EuCo6Sn6 (P6/mmm)

The starting structure is that of LuFe6Sn6 (P6/mmm), with Lu replaced by Eu, and Fe replaced by Co.

Method
VASP relaxed the atoms and the lattice in PBE+U, with PBE PAW potentials (Co, Sn_d, Eu), a 520 eV cutoff, Gaussian smearing of 0.1 eV, U = 6 eV on Eu f and 6×6×3 k-points along the computed cell's own vectors. The spins are collinear and spin–orbit coupling is left out, so no moment has an orbital part. An atom's moment is the part within a sphere round it, so the atoms' moments needn't add up to the cell's. In a test, a search of spin orders like the one below ended with antiparallel spins for three in four known antiferromagnets, and with parallel ones for seven in eight ferromagnets.

Computing times, on virtual CPUs of a shared server
Method | k-points | Work | Runs | Total CPU time
PBE+U (VASP) | 6×6×3 | 1 cell of 13 atoms, relaxed | 5 | 27 h
A total includes any relaxation, mostly from another method's geometry, and further runs for band edges, spin states, other properties or references, whose cells and meshes can differ.

The PBE+U formation energy is against the pure elements, each relaxed by the same method, and has no fitted corrections. In a test on known compounds, such values lay typically 0.05 eV per atom from measured enthalpies, and over 0.18 in one case of ten. It doesn't show whether the crystal is stable against other compounds.

Results
Net spin moment of the 13-atom cell: PBE+U gives 5.91 μB
Formation energy: PBE+U gives −0.086 eV/atom
Volume: PBE+U gives 16.89 Å³ per atom

In PBE+U the state given has antiparallel spins that don't cancel, and no gap or one of under 0.1 eV. Its spins started with sizes of 2.5 μB on Co and 7 μB on Eu. The crystal was first relaxed from a start with the spin of Eu opposed to those of the 3d metals, and two other patterns of signs were then tried at that geometry. The first state is the one given. The nearest other had antiparallel spins that cancel, and lay 12 meV per atom of Eu above it. An order that wasn't tried may lie lower. The relaxation kept the symmetry of the atoms and their starting spins. Any distortions of under 0.02 Å were then averaged out.

Structure
The crystal is hexagonal, P6/mmm (No. 191), with a = 5.413 Å, c = 8.649 Å. These and the sites are of the conventional cell, and the computed one has 13 atoms.

Element | Site | Position | Spin moment in PBE+U (μB)
Co | 6i | 0, 1/2, 0.2502 | −0.20
Sn | 2c | 1/3, 2/3, 0 | 0.01
Sn | 2d | 1/3, 2/3, 1/2 | 0.00
Sn | 2e | 0, 0, 0.3369 | 0.00
Eu | 1a | 0, 0, 0 | 6.71